Relaxed structures: MoPt4

In MoPt4, every Pt atom was replaced by Rh, Pd, Ag or Au. Each began in the structure of MoPt4, and the atoms and the lattice relaxed within its symmetry.

MoPt4 (I4/mmm), relaxed in PBEsol (VASP):
{"group": "I4/mmm", "cell": {"a": 2.738, "c": 19.967}, "sites": [["Mo", "2a", 0, 0, 0], ["Pt", "4e", 0, 0, 0.1999], ["Pt", "4e", 0, 0, 0.4038]]}

MoPt4 (I4/mmm), relaxed in PBEsol+D3(BJ)-ATM (our DFT code):
{"group": "I4/mmm", "cell": {"a": 2.719, "c": 19.845}, "sites": [["Mo", "2a", 0, 0, 0], ["Pt", "4e", 0, 0, 0.1999], ["Pt", "4e", 0, 0, 0.4036]]}

MoPt4 (I4/mmm), relaxed in HSE06 (our DFT code):
{"group": "I4/mmm", "cell": {"a": 2.732, "c": 20.145}, "sites": [["Mo", "2a", 0, 0, 0], ["Pt", "4e", 0, 0, 0.1995], ["Pt", "4e", 0, 0, 0.4044]]}

MoRh4 (I4/mmm), relaxed in PBEsol (VASP):
{"group": "I4/mmm", "cell": {"a": 2.692, "c": 19.094}, "sites": [["Mo", "2a", 0, 0, 0], ["Rh", "4e", 0, 0, 0.2021], ["Rh", "4e", 0, 0, 0.4003]]}

MoRh4 (I4/mmm), relaxed in PBEsol+D3(BJ)-ATM (our DFT code):
{"group": "I4/mmm", "cell": {"a": 2.674, "c": 18.987}, "sites": [["Mo", "2a", 0, 0, 0], ["Rh", "4e", 0, 0, 0.202], ["Rh", "4e", 0, 0, 0.4001]]}

MoRh4 (I4/mmm), relaxed in HSE06 (our DFT code):
{"group": "I4/mmm", "cell": {"a": 2.693, "c": 19.097}, "sites": [["Mo", "2a", 0, 0, 0], ["Rh", "4e", 0, 0, 0.2024], ["Rh", "4e", 0, 0, 0.4013]]}

MoPd4 (I4/mmm), relaxed in PBEsol (VASP):
{"group": "I4/mmm", "cell": {"a": 2.728, "c": 19.627}, "sites": [["Mo", "2a", 0, 0, 0], ["Pd", "4e", 0, 0, 0.1998], ["Pd", "4e", 0, 0, 0.4027]]}

MoPd4 (I4/mmm), relaxed in PBEsol+D3(BJ)-ATM (our DFT code):
{"group": "I4/mmm", "cell": {"a": 2.707, "c": 19.474}, "sites": [["Mo", "2a", 0, 0, 0], ["Pd", "4e", 0, 0, 0.1998], ["Pd", "4e", 0, 0, 0.4024]]}

MoPd4 (I4/mmm), relaxed in HSE06 (our DFT code):
{"group": "I4/mmm", "cell": {"a": 2.742, "c": 19.765}, "sites": [["Mo", "2a", 0, 0, 0], ["Pd", "4e", 0, 0, 0.1988], ["Pd", "4e", 0, 0, 0.4042]]}

MoAg4 (I4/mmm), unstable to distortion according to a learned potential, relaxed in PBEsol (VASP):
{"group": "I4/mmm", "cell": {"a": 2.747, "c": 21.44}, "sites": [["Ag", "4e", 0, 0, 0.1999], ["Ag", "4e", 0, 0, 0.4002], ["Mo", "2a", 0, 0, 0]]}

MoAg4 (I4/mmm), unstable to distortion according to a learned potential, relaxed in PBEsol+D3(BJ)-ATM (our DFT code):
{"group": "I4/mmm", "cell": {"a": 2.726, "c": 21.146}, "sites": [["Ag", "4e", 0, 0, 0.2001], ["Ag", "4e", 0, 0, 0.3999], ["Mo", "2a", 0, 0, 0]]}

MoAg4 (I4/mmm), unstable to distortion according to a learned potential, relaxed in HSE06 (our DFT code):
{"group": "I4/mmm", "cell": {"a": 2.765, "c": 22.028}, "sites": [["Ag", "4e", 0, 0, 0.1995], ["Ag", "4e", 0, 0, 0.4009], ["Mo", "2a", 0, 0, 0]]}

MoAu4 (I4/mmm), unstable to distortion according to a learned potential, relaxed in r2SCAN (our DFT code):
{"group": "I4/mmm", "cell": {"a": 2.834, "c": 21.167}, "sites": [["Au", "4e", 0, 0, 0.1983], ["Au", "4e", 0, 0, 0.405], ["Mo", "2a", 0, 0, 0]]}

MoAu4 (I4/mmm), unstable to distortion according to a learned potential, relaxed in PBEsol (VASP):
{"group": "I4/mmm", "cell": {"a": 2.816, "c": 20.851}, "sites": [["Au", "4e", 0, 0, 0.1986], ["Au", "4e", 0, 0, 0.4045], ["Mo", "2a", 0, 0, 0]]}

MoAu4 (I4/mmm), unstable to distortion according to a learned potential, relaxed in PBEsol+D3(BJ)-ATM (our DFT code):
{"group": "I4/mmm", "cell": {"a": 2.795, "c": 20.672}, "sites": [["Au", "4e", 0, 0, 0.1988], ["Au", "4e", 0, 0, 0.4042], ["Mo", "2a", 0, 0, 0]]}

MoAu4 (I4/mmm), unstable to distortion according to a learned potential, relaxed in HSE06 (our DFT code):
{"group": "I4/mmm", "cell": {"a": 2.827, "c": 21.202}, "sites": [["Au", "4e", 0, 0, 0.1984], ["Au", "4e", 0, 0, 0.4049], ["Mo", "2a", 0, 0, 0]]}

MoAg4 (I4/mmm), held on the lattice of MoPt4, relaxed in r2SCAN (our DFT code):
{"group": "I4/mmm", "cell": {"a": 2.748, "c": 20.171}, "sites": [["Ag", "4e", 0, 0, 0.2004], ["Ag", "4e", 0, 0, 0.3988], ["Mo", "2a", 0, 0, 0]]}

MoAg4 (I4/mmm), held on the lattice of MoPt4, relaxed in PBEsol (VASP):
{"group": "I4/mmm", "cell": {"a": 2.738, "c": 19.967}, "sites": [["Ag", "4e", 0, 0, 0.2004], ["Ag", "4e", 0, 0, 0.3991], ["Mo", "2a", 0, 0, 0]]}

MoAg4 (I4/mmm), held on the lattice of MoPt4, relaxed in PBEsol+D3(BJ)-ATM (our DFT code):
{"group": "I4/mmm", "cell": {"a": 2.719, "c": 19.845}, "sites": [["Ag", "4e", 0, 0, 0.2005], ["Ag", "4e", 0, 0, 0.399], ["Mo", "2a", 0, 0, 0]]}

MoAg4 (I4/mmm), held on the lattice of MoPt4, relaxed in HSE06 (our DFT code):
{"group": "I4/mmm", "cell": {"a": 2.732, "c": 20.146}, "sites": [["Ag", "4e", 0, 0, 0.2004], ["Ag", "4e", 0, 0, 0.399], ["Mo", "2a", 0, 0, 0]]}
